Relaxed structures: InGa2Al2N5

One point defect at a time was put into InGa2Al2N5: In-on-Al antisite; O interstitial. The perfect cell has 30 atoms. Its lattice was held, and the atoms relaxed.

A neutral In-on-Al antisite in InGa2Al2N5 (Imm2), 30-atom cell, relaxed in HSE06:
30
Lattice="3.2034 0 -4.5356 -6.4068 0 -4.5356 1.6017 8.034 -2.2678" pbc="T T T"
Ga -3.194 3.246 -9.081
In -0.004 6.378 -9.07
N -1.589 3.19 -7.965
N -1.761 6.294 -7.915
N 1.762 6.296 -7.924
N -1.623 0.176 -7.803
Al -4.797 1.657 -6.802
Al -1.605 1.716 -6.808
Ga -1.607 4.747 -6.81
Ga 1.629 4.761 -6.779
N -3.193 1.741 -5.795
N -0.006 1.752 -5.779
N -3.223 4.692 -5.765
N 3.223 4.848 -5.657
N -0.002 4.864 -5.681
N 3.223 8.027 -5.402
Ga -0.007 3.255 -4.551
In -3.191 0.043 -4.542
In 0.021 0.036 -4.504
Ga -3.206 3.207 -4.547
Al 0.034 6.371 -4.528
Al 3.174 6.365 -4.519
N 1.599 6.273 -3.502
N 1.593 3.145 -3.439
N -1.605 3.176 -3.412
N -1.601 0.001 -3.146
Al -1.606 1.67 -2.265
Ga 1.58 4.742 -2.309
N -0.004 1.761 -1.264
In -0.032 0.012 -0.048

A neutral In-on-Al antisite in InGa2Al2N5 (Imm2), 30-atom cell, relaxed in PBEsol:
30
Lattice="3.2052 0 -4.5373 -6.4104 0 -4.5373 1.6026 8.0471 -2.2687" pbc="T T T"
Ga -3.196 3.252 -9.084
In -0.003 6.388 -9.077
N -1.59 3.198 -7.969
N -1.762 6.3 -7.917
N 1.763 6.302 -7.924
N -1.625 0.179 -7.806
Al -4.799 1.662 -6.804
Al -1.605 1.722 -6.807
Ga -1.605 4.754 -6.811
Ga 1.628 4.766 -6.781
N -3.195 1.749 -5.796
N -0.006 1.759 -5.78
N -3.224 4.695 -5.771
N -0.002 4.869 -5.684
N 3.225 4.853 -5.662
N 3.225 8.04 -5.4
Ga -0.007 3.262 -4.551
In -3.19 0.043 -4.547
In 0.02 0.036 -4.509
Ga -3.207 3.214 -4.545
Al 0.033 6.379 -4.532
Al 3.176 6.373 -4.524
N 1.6 6.277 -3.503
N -1.606 3.184 -3.415
N 1.594 3.152 -3.441
N -1.602 0.002 -3.142
Al -1.607 1.674 -2.265
Ga 1.58 4.748 -2.309
N -0.004 1.769 -1.264
In -0.033 0.011 -0.053

A neutral In-on-Al antisite in InGa2Al2N5 (Imm2), 30-atom cell, relaxed in r2SCAN:
30
Lattice="3.2015 0 -4.5437 -6.403 0 -4.5437 1.6008 8.0432 -2.2719" pbc="T T T"
Ga -3.192 3.251 -9.099
In -0.003 6.384 -9.089
N -1.588 3.195 -7.979
N -1.765 6.296 -7.929
N 1.765 6.297 -7.937
N -1.622 0.183 -7.813
Al -4.794 1.66 -6.814
Al -1.604 1.723 -6.819
Ga -1.605 4.751 -6.823
Ga 1.627 4.764 -6.792
N -3.191 1.749 -5.807
N -0.006 1.761 -5.792
N -3.221 4.692 -5.78
N -0.001 4.871 -5.692
N 3.221 4.854 -5.668
N 3.22 8.035 -5.402
In -3.186 0.043 -4.552
Ga -3.204 3.212 -4.555
Ga -0.007 3.261 -4.56
In 0.02 0.037 -4.515
Al 0.034 6.376 -4.536
Al 3.171 6.37 -4.528
N 1.598 6.272 -3.511
N 1.592 3.147 -3.445
N -1.604 3.178 -3.419
N -1.6 0.001 -3.14
Al -1.605 1.674 -2.268
Ga 1.578 4.745 -2.314
N -0.004 1.768 -1.268
In -0.033 0.01 -0.05

A neutral In-on-Al antisite in InGa2Al2N5 (Imm2), 30-atom cell, relaxed in r2SCAN+rVV10:
30
Lattice="3.1969 0 -4.5338 -6.3937 0 -4.5338 1.5984 8.026 -2.2669" pbc="T T T"
Ga -3.187 3.244 -9.078
In -0.003 6.37 -9.069
N -1.585 3.188 -7.963
N -1.763 6.282 -7.911
N 1.763 6.283 -7.919
N -1.62 0.183 -7.796
Al -4.787 1.657 -6.799
Al -1.602 1.72 -6.804
Ga -1.602 4.741 -6.807
Ga 1.625 4.753 -6.777
N -3.187 1.746 -5.795
N -0.006 1.758 -5.779
N -3.217 4.682 -5.768
N 3.217 4.843 -5.656
N -0.002 4.86 -5.68
N 3.216 8.018 -5.39
In -3.181 0.043 -4.543
In 0.019 0.038 -4.505
Ga -3.199 3.205 -4.544
Ga -0.007 3.255 -4.549
Al 0.034 6.362 -4.527
Al 3.167 6.355 -4.518
N 1.596 6.258 -3.503
N 1.59 3.14 -3.439
N -1.602 3.172 -3.412
N -1.597 0.002 -3.133
Al -1.603 1.671 -2.263
Ga 1.576 4.734 -2.309
N -0.003 1.765 -1.265
In -0.034 0.009 -0.051

A neutral O interstitial in InGa2Al2N5 (Imm2), 30-atom cell, relaxed in HSE06:
31
Lattice="3.2034 0 -4.5356 -6.4068 0 -4.5356 1.6017 8.034 -2.2678" pbc="T T T"
Al 0.029 6.384 -9.08
O -1.826 6.201 -8.858
N 1.637 6.286 -8.08
N -1.638 3.225 -7.941
N -1.651 0.046 -7.654
N -1.171 6.346 -7.584
Ga 1.54 4.755 -6.889
Al -1.657 1.706 -6.793
Ga -1.553 4.714 -6.673
N -3.262 1.762 -5.781
N -0.043 1.788 -5.8
N 3.103 4.835 -5.789
N -3.197 4.855 -5.681
N 0.055 4.834 -5.609
Al 2.927 6.408 -4.767
In -0.103 0.022 -4.632
Ga -3.252 3.272 -4.55
Ga 3.168 3.309 -4.553
In 3.166 0.029 -4.518
Ga 0.004 3.244 -4.512
Al 0.004 6.381 -4.521
In -3.221 0.149 -4.413
N 1.594 6.315 -3.486
N -1.644 3.143 -3.444
N 1.595 3.189 -3.393
N 1.48 0.071 -3.246
N -1.58 0.027 -3.1
Al 1.545 1.675 -2.273
Ga 1.588 4.795 -2.27
Al -1.61 1.685 -2.239
N -0.021 1.78 -1.214

A neutral O interstitial in InGa2Al2N5 (Imm2), 30-atom cell, relaxed in PBEsol:
31
Lattice="3.2052 0 -4.5373 -6.4104 0 -4.5373 1.6026 8.0471 -2.2687" pbc="T T T"
Al 0.031 6.393 -9.086
O -1.828 6.165 -8.866
N 1.638 6.291 -8.082
N -1.637 3.235 -7.945
N -1.659 0.047 -7.648
N -1.173 6.358 -7.581
Ga 1.541 4.759 -6.895
Al -1.659 1.714 -6.794
Ga -1.551 4.72 -6.673
N -3.266 1.774 -5.783
N -0.042 1.797 -5.801
N 3.106 4.841 -5.798
N -3.196 4.862 -5.687
N 0.061 4.839 -5.611
Al 2.924 6.418 -4.772
In -0.106 0.022 -4.637
Ga -3.254 3.282 -4.552
Ga 3.173 3.322 -4.554
In 3.168 0.032 -4.524
Ga 0.006 3.25 -4.511
Al 0.005 6.39 -4.523
In -3.231 0.154 -4.418
N 1.595 6.324 -3.483
N -1.644 3.15 -3.45
N 1.599 3.198 -3.396
N 1.482 0.073 -3.242
N -1.582 0.027 -3.098
Al 1.547 1.682 -2.273
Ga 1.592 4.802 -2.27
Al -1.611 1.69 -2.24
N -0.021 1.791 -1.213

A neutral O interstitial in InGa2Al2N5 (Imm2), 30-atom cell, relaxed in r2SCAN:
31
Lattice="3.2015 0 -4.5437 -6.403 0 -4.5437 1.6008 8.0432 -2.2719" pbc="T T T"
Al 0.026 6.389 -9.095
O -1.822 6.184 -8.878
N 1.636 6.286 -8.098
N -1.635 3.23 -7.956
N -1.654 0.047 -7.654
N -1.161 6.355 -7.583
Ga 1.54 4.758 -6.904
Al -1.657 1.712 -6.804
Ga -1.552 4.718 -6.686
N -3.261 1.775 -5.795
N -0.043 1.795 -5.811
N 3.102 4.842 -5.803
N -3.193 4.863 -5.694
N 0.057 4.838 -5.619
Al 2.928 6.413 -4.774
In -0.106 0.02 -4.641
Ga -3.25 3.281 -4.56
Ga 3.168 3.317 -4.564
In 3.164 0.029 -4.528
Ga 0.004 3.248 -4.521
Al 0.003 6.386 -4.53
In -3.227 0.158 -4.423
N -1.643 3.145 -3.451
N 1.594 6.317 -3.495
N 1.595 3.192 -3.402
N 1.479 0.07 -3.242
N -1.583 0.027 -3.097
Al 1.544 1.68 -2.278
Ga 1.589 4.798 -2.277
Al -1.61 1.688 -2.243
N -0.021 1.789 -1.219

A neutral O interstitial in InGa2Al2N5 (Imm2), 30-atom cell, relaxed in r2SCAN+rVV10:
31
Lattice="3.1969 0 -4.5338 -6.3937 0 -4.5338 1.5984 8.026 -2.2669" pbc="T T T"
Al 0.027 6.375 -9.076
O -1.819 6.16 -8.859
N 1.634 6.271 -8.081
N -1.633 3.224 -7.94
N -1.654 0.047 -7.636
N -1.157 6.344 -7.565
Ga 1.537 4.746 -6.89
Al -1.655 1.71 -6.789
Ga -1.548 4.708 -6.671
N -3.257 1.773 -5.783
N -0.043 1.792 -5.799
N 3.097 4.831 -5.792
N -3.187 4.853 -5.684
N 0.059 4.827 -5.607
Al 2.923 6.399 -4.764
In -0.108 0.019 -4.632
Ga -3.245 3.276 -4.55
Ga 3.163 3.312 -4.553
In 3.159 0.029 -4.518
Ga 0.005 3.241 -4.51
Al 0.005 6.372 -4.52
In -3.225 0.159 -4.414
N 1.592 6.303 -3.486
N -1.641 3.138 -3.446
N 1.593 3.186 -3.394
N 1.476 0.07 -3.234
N -1.582 0.026 -3.091
Al 1.541 1.677 -2.272
Ga 1.588 4.788 -2.271
Al -1.607 1.685 -2.237
N -0.021 1.786 -1.215
